Relaxed structures: W3HfS8

In W3HfS8, one W atom in 9 (site 2 of 2) was replaced by Sc, Nb or Sb. All runs used one cell of 36 atoms, in which the atoms and the lattice relaxed.

Sc substituting for W (site 2 of 2) in W3HfS8 (P-6m2), 1 in 9, relaxed in PBE+D3(BJ) (VASP):
{"group": "P-62m", "cell": {"a": 5.673, "c": 23.992}, "sites": [["Hf", "1a", 0, 0, 0], ["Hf", "2c", "1/3", "2/3", 0], ["S", "2e", 0, 0, 0.189], ["S", "2e", 0, 0, 0.3167], ["S", "4h", "1/3", "2/3", 0.1889], ["S", "4h", "1/3", "2/3", 0.3165], ["S", "6i", 0, 0.6444, 0.4356], ["S", "6i", 0, 0.6667, 0.0678], ["Sc", "1b", 0, 0, 0.5], ["W", "2d", "1/3", "2/3", 0.5], ["W", "6i", 0, 0.6666, 0.2528]]}

Nb substituting for W (site 2 of 2) in W3HfS8 (P-6m2), 1 in 9, relaxed in PBE+D3(BJ) (VASP):
{"group": "P-62m", "cell": {"a": 5.63, "c": 24.067}, "sites": [["Hf", "1a", 0, 0, 0], ["Hf", "2c", "1/3", "2/3", 0], ["Nb", "1b", 0, 0, 0.5], ["S", "2e", 0, 0, 0.1885], ["S", "2e", 0, 0, 0.3164], ["S", "4h", "1/3", "2/3", 0.1885], ["S", "4h", "1/3", "2/3", 0.3164], ["S", "6i", 0, 0.6597, 0.4359], ["S", "6i", 0, 0.6667, 0.0679], ["W", "2d", "1/3", "2/3", 0.5], ["W", "6i", 0, 0.6667, 0.2525]]}

Sb substituting for W (site 2 of 2) in W3HfS8 (P-6m2), 1 in 9, relaxed in PBE+D3(BJ) (VASP):
{"group": "P-62m", "cell": {"a": 5.701, "c": 24.041}, "sites": [["Hf", "1a", 0, 0, 0], ["Hf", "2c", "1/3", "2/3", 0], ["S", "2e", 0, 0, 0.1884], ["S", "2e", 0, 0, 0.3157], ["S", "4h", "1/3", "2/3", 0.1884], ["S", "4h", "1/3", "2/3", 0.3153], ["S", "6i", 0, 0.6324, 0.4343], ["S", "6i", 0, "2/3", 0.0675], ["Sb", "1b", 0, 0, 0.5], ["W", "2d", "1/3", "2/3", 0.5], ["W", "6i", 0, 0.6668, 0.2519]]}
